Relaxed structures: Cd8S3Se3Te2

One point defect at a time was put into Cd8S3Se3Te2: Se-on-S antisite (site 1 of 2); Se vacancy (site 1 of 2); H interstitial. The perfect cell has 32 atoms. Its lattice was held, and the atoms relaxed.

Cd8S3Se3Te2 (Pm), relaxed in r2SCAN:
{"group": "Pm", "cell": {"a": 6.108, "b": 8.703, "c": 8.706, "beta": 90.01}, "sites": [["Cd", "1a", 0.4758, 0, 0.7575], ["Cd", "1a", 0.4998, 0, 0.2432], ["Cd", "1b", 0.5279, 0.5, 0.7507], ["Cd", "1b", 0.5464, 0.5, 0.2485], ["Cd", "2c", 0.982, 0.2372, 0.492], ["Cd", "2c", 0.9935, 0.2319, 0.008], ["S", "1a", 0.25, 0, 0.0055], ["S", "2c", 0.7485, 0.2398, 0.2473], ["Se", "1a", 0.252, 0, 0.4952], ["Se", "2c", 0.7508, 0.2384, 0.7525], ["Te", "1b", 0.2487, 0.5, 0.0042], ["Te", "1b", 0.2497, 0.5, 0.4953]]}

Cd8S3Se3Te2 (Pm), relaxed in PBEsol:
{"group": "Pm", "cell": {"a": 6.056, "b": 8.619, "c": 8.621, "beta": 90.01}, "sites": [["Cd", "1a", 0.4759, 0, 0.758], ["Cd", "1a", 0.5001, 0, 0.2433], ["Cd", "1b", 0.5273, 0.5, 0.7508], ["Cd", "1b", 0.5464, 0.5, 0.2485], ["Cd", "2c", 0.9821, 0.2373, 0.4916], ["Cd", "2c", 0.9936, 0.2319, 0.0081], ["S", "1a", 0.25, 0, 0.0057], ["S", "2c", 0.7484, 0.24, 0.2472], ["Se", "1a", 0.2522, 0, 0.4955], ["Se", "2c", 0.7509, 0.2385, 0.7524], ["Te", "1b", 0.2484, 0.5, 0.0044], ["Te", "1b", 0.2497, 0.5, 0.4951]]}

A neutral Se-on-S antisite (site 1 of 2) in Cd8S3Se3Te2 (Pm), 32-atom cell, relaxed in r2SCAN:
32
Lattice="-6.1079 8.7028 0.0004 -6.1079 -8.7028 0.0004 6.1074 0 8.7051" pbc="T T T"
Cd -2.904 0 2.102
Se -4.606 -6.616 2.165
Cd -3.215 -4.362 2.173
Se -4.567 -2.084 2.168
Cd -9.066 0 2.186
Se -4.567 2.084 2.168
Cd -3.215 4.362 2.173
Se -4.606 6.616 2.165
Te -1.525 -4.35 4.393
Cd -6.008 -2.071 4.411
Cd 0.103 -2.068 4.434
Se -7.643 0 4.419
Se -1.535 0 4.374
Cd -6.008 2.071 4.411
Cd 0.103 2.068 4.434
Te -1.525 4.35 4.393
Cd -3.332 -4.34 6.536
S -4.591 -2.097 6.542
S 1.554 -2.097 6.541
Cd -3.103 0 6.516
S -4.591 2.097 6.542
S 1.554 2.097 6.541
Cd -3.332 4.34 6.536
Cd 3.053 0 6.599
Cd 0.04 -6.692 8.635
Cd 0.092 -2.082 8.638
Cd 0.092 2.082 8.638
Cd 0.04 6.692 8.635
Te -1.522 -4.369 8.667
Se -1.533 0 8.659
S 4.581 0 8.657
Te -1.522 4.369 8.667

A neutral Se-on-S antisite (site 1 of 2) in Cd8S3Se3Te2 (Pm), 32-atom cell, relaxed in PBEsol:
32
Lattice="-6.056 8.6188 0.0003 -6.056 -8.6188 0.0003 6.0555 0 8.6207" pbc="T T T"
Se -4.568 -6.55 2.144
Se -4.529 -2.064 2.147
Cd -2.879 0 2.079
Se -4.529 2.064 2.147
Se -4.568 6.55 2.144
Cd -3.185 -4.32 2.152
Cd -8.991 0 2.164
Cd -3.185 4.32 2.152
Se -1.523 0 4.332
Te -1.512 -4.308 4.352
Cd -5.957 -2.052 4.371
Cd 0.102 -2.05 4.393
Se -7.578 0 4.375
Cd 0.102 2.05 4.393
Cd -5.957 2.052 4.371
Te -1.512 4.308 4.352
Cd -3.303 -4.297 6.472
S -4.552 -2.078 6.479
S 1.543 -2.079 6.477
Cd -3.08 0 6.453
Cd 3.026 0 6.536
S -4.552 2.078 6.479
S 1.543 2.079 6.477
Cd -3.303 4.297 6.472
Cd 0.037 -6.627 8.549
Cd 0.037 6.627 8.549
Te -1.509 -4.326 8.582
Cd 0.092 -2.064 8.552
Se -1.519 0 8.574
S 4.542 0 8.572
Cd 0.092 2.064 8.552
Te -1.509 4.326 8.582

A neutral Se vacancy (site 1 of 2) in Cd8S3Se3Te2 (Pm), 32-atom cell, relaxed in r2SCAN:
31
Lattice="-6.1079 8.7028 0.0004 -6.1079 -8.7028 0.0004 6.1074 0 8.7051" pbc="T T T"
Te -7.608 -4.402 0.03
Cd -6.021 -6.774 0.066
S -1.594 -0.052 0.069
Te -7.78 4.401 0.194
Se -4.551 6.621 2.093
Se -4.472 -6.427 2.207
Cd -3.124 -0.392 2.235
Cd -9.034 0.073 2.209
Se -4.533 1.955 2.176
Cd -3.194 4.309 2.287
Cd -3.523 -3.643 2.377
Cd -5.517 -2.123 4.019
Cd 0.134 -2.109 4.338
Te -1.548 -4.368 4.369
Se -7.484 -0.183 4.371
Se -1.547 -0.045 4.401
Cd -6.035 2.023 4.402
Cd 0.097 2.058 4.37
Te -1.405 4.442 4.441
S -4.559 -2.116 6.505
S 1.594 -2.09 6.486
Cd -3.315 -4.386 6.564
Cd -3.108 0.02 6.582
Cd 3.15 0.019 6.581
S -4.618 2.098 6.577
S 1.521 2.062 6.566
Cd -3.257 4.31 6.596
Cd -0.29 -2.006 8.11
Cd -0.001 6.638 8.553
S -1.559 0.061 8.674
Cd 0.032 2.099 8.687

A neutral Se vacancy (site 1 of 2) in Cd8S3Se3Te2 (Pm), 32-atom cell, relaxed in PBEsol:
31
Lattice="-6.056 8.6188 0.0003 -6.056 -8.6188 0.0003 6.0555 0 8.6207" pbc="T T T"
Te -7.548 -4.365 0.027
Cd -5.975 -6.711 0.062
S -1.587 -0.054 0.078
Te -7.714 4.356 0.202
Se -4.515 6.557 2.072
Se -4.426 -6.344 2.18
Cd -3.121 -0.426 2.22
Cd -8.957 0.075 2.185
Se -4.485 1.931 2.158
Cd -3.162 4.268 2.268
Cd -3.494 -3.603 2.351
Cd -5.462 -2.093 3.981
Te -1.541 -4.328 4.316
Cd 0.128 -2.088 4.302
Se -7.422 -0.187 4.33
Cd 0.096 2.043 4.324
Se -1.537 -0.039 4.352
Cd -5.983 2.002 4.357
Te -1.381 4.413 4.398
S -4.521 -2.095 6.441
S 1.586 -2.075 6.419
Cd -3.286 -4.342 6.497
Cd -3.077 0.02 6.518
Cd 3.12 0.018 6.525
S 1.506 2.044 6.5
S -4.579 2.08 6.511
Cd -3.224 4.267 6.533
Cd -0.284 -1.987 8.034
Cd -0.005 6.575 8.469
S -1.546 0.064 8.591
Cd 0.038 2.077 8.607

A neutral H interstitial in Cd8S3Se3Te2 (Pm), 32-atom cell, relaxed in r2SCAN:
33
Lattice="-6.1079 8.7028 0.0004 -6.1079 -8.7028 0.0004 6.1074 0 8.7051" pbc="T T T"
Cd -6.114 -1.996 0.18
Se -4.473 6.626 1.967
Se -4.6 -6.616 2.145
Cd -8.994 0.081 2.102
Cd -2.912 0.074 2.119
Se -4.61 2.089 2.121
Cd -3.193 4.3 2.124
Cd -3.226 -4.381 2.203
Se -4.51 -2.066 2.252
Cd -0.282 -2.104 3.666
Te -1.513 -4.426 4.43
Cd -6.028 -2.055 4.421
Se -7.669 0.005 4.392
Se -1.518 0.043 4.403
Cd -5.944 2.002 4.401
Cd 0.139 2.11 4.41
Te -1.547 4.363 4.374
H 0.78 -1.877 5.914
S -4.57 -2.076 6.501
S -4.566 2.026 6.542
S 1.527 2.145 6.548
Cd -3.301 4.214 6.529
Cd -3.364 -4.304 6.564
Cd -3.032 -0.041 6.609
Cd 3.131 0.18 6.615
S 1.71 -2.067 6.875
Cd 0.036 6.709 8.532
Cd 0.064 -6.685 8.623
Te -1.482 -4.348 8.635
Cd 0.022 2.057 8.609
S -1.505 0.024 8.659
S 4.597 0.021 8.685
Te -1.536 4.388 8.683

A neutral H interstitial in Cd8S3Se3Te2 (Pm), 32-atom cell, relaxed in PBEsol:
33
Lattice="-6.056 8.6188 0.0003 -6.056 -8.6188 0.0003 6.0555 0 8.6207" pbc="T T T"
Cd -6.059 -1.976 0.162
Se -4.431 6.56 1.951
Se -4.563 -6.548 2.122
Cd -8.919 0.083 2.081
Cd -2.882 0.069 2.099
Se -4.571 2.066 2.102
Cd -3.163 4.255 2.108
Cd -3.192 -4.336 2.184
Se -4.474 -2.046 2.226
Cd -0.278 -2.085 3.641
Te -1.53 4.321 4.335
Te -1.505 -4.387 4.396
Cd -5.977 -2.034 4.376
Se -7.605 0.008 4.35
Se -1.506 0.049 4.364
Cd -5.893 1.987 4.362
Cd 0.141 2.094 4.369
H 0.77 -1.881 5.814
S -4.535 -2.054 6.439
Cd -3.341 -4.26 6.505
Cd -3.011 -0.039 6.547
S -4.524 2.013 6.48
S 1.516 2.124 6.487
Cd -3.268 4.182 6.472
Cd 3.096 0.165 6.552
S 1.697 -2.056 6.806
Cd 0.059 -6.617 8.534
Cd 0.022 2.035 8.525
Cd 0.035 6.647 8.455
Te -1.472 -4.304 8.551
S -1.495 0.024 8.575
S 4.558 0.022 8.599
Te -1.517 4.346 8.604
